Relaxed structures: SiGeO4

Biaxial strain was applied to SiGeO4 in the (001) plane. Positive strain is tensile. Indices refer to the conventional cell of the ordered crystal (P21). The atoms and the rest of the lattice relaxed, so that the only stress is the imposed one.

SiGeO4 (P21), -3% biaxial strain in the (001) plane, relaxed in PBE (Quantum ESPRESSO):
{"group": "P2_1", "cell": {"a": 4.89, "b": 8.28, "c": 5.167, "beta": 118.2}, "sites": [["Ge", "2a", 0.4597, 0.5616, 0.676], ["O", "2a", 0.1437, 0.43, 0.5732], ["O", "2a", 0.2336, 0.9973, 0.988], ["O", "2a", 0.3655, 0.7583, 0.7198], ["O", "2a", 0.4157, 0.0659, 0.5913], ["Si", "2a", 0.2195, 0.9369, 0.6801]]}

SiGeO4 (P21), -1.5% biaxial strain in the (001) plane, relaxed in PBE (Quantum ESPRESSO):
{"group": "P2_1", "cell": {"a": 4.965, "b": 8.408, "c": 5.158, "beta": 118.75}, "sites": [["Ge", "2a", 0.2276, 0.4381, 0.6747], ["O", "2a", 0.1615, 0.9398, 0.5936], ["O", "2a", 0.2617, 0.5025, 0.0131], ["O", "2a", 0.3505, 0.2419, 0.7127], ["O", "2a", 0.4473, 0.5643, 0.5785], ["Si", "2a", 0.4471, 0.0633, 0.677]]}

SiGeO4 (P21), +1.5% biaxial strain in the (001) plane, relaxed in PBE (Quantum ESPRESSO):
{"group": "P2_1", "cell": {"a": 5.116, "b": 8.664, "c": 5.141, "beta": 119.81}, "sites": [["Ge", "2a", 0.2536, 0.4378, 0.67], ["O", "2a", 0.128, 0.954, 0.6032], ["O", "2a", 0.2966, 0.5029, 0.0126], ["O", "2a", 0.3432, 0.2425, 0.6983], ["O", "2a", 0.4906, 0.5493, 0.5888], ["Si", "2a", 0.4169, 0.0635, 0.6728]]}

SiGeO4 (P21), +3% biaxial strain in the (001) plane, relaxed in PBE (Quantum ESPRESSO):
{"group": "P2_1", "cell": {"a": 5.138, "b": 8.792, "c": 5.14, "beta": 119.31}, "sites": [["Ge", "2a", 0.2703, 0.0623, 0.6035], ["O", "2a", 0.1059, 0.5364, 0.4962], ["O", "2a", 0.3184, 0.9966, 0.3072], ["O", "2a", 0.3393, 0.2571, 0.6497], ["O", "2a", 0.4816, 0.4612, 0.0751], ["Si", "2a", 0.398, 0.4365, 0.7269]]}

SiGeO4 (P21), +3% biaxial strain in the (001) plane, other dimensions held, relaxed in PBE (Quantum ESPRESSO):
{"group": "P2_1", "cell": {"a": 5.187, "b": 8.792, "c": 5.188, "beta": 119.94}, "sites": [["Ge", "2a", 0.2719, 0.0621, 0.6034], ["O", "2a", 0.1028, 0.536, 0.4992], ["O", "2a", 0.3246, 0.9971, 0.3128], ["O", "2a", 0.3401, 0.257, 0.6491], ["O", "2a", 0.4855, 0.4611, 0.073], ["Si", "2a", 0.3975, 0.4367, 0.7256]]}
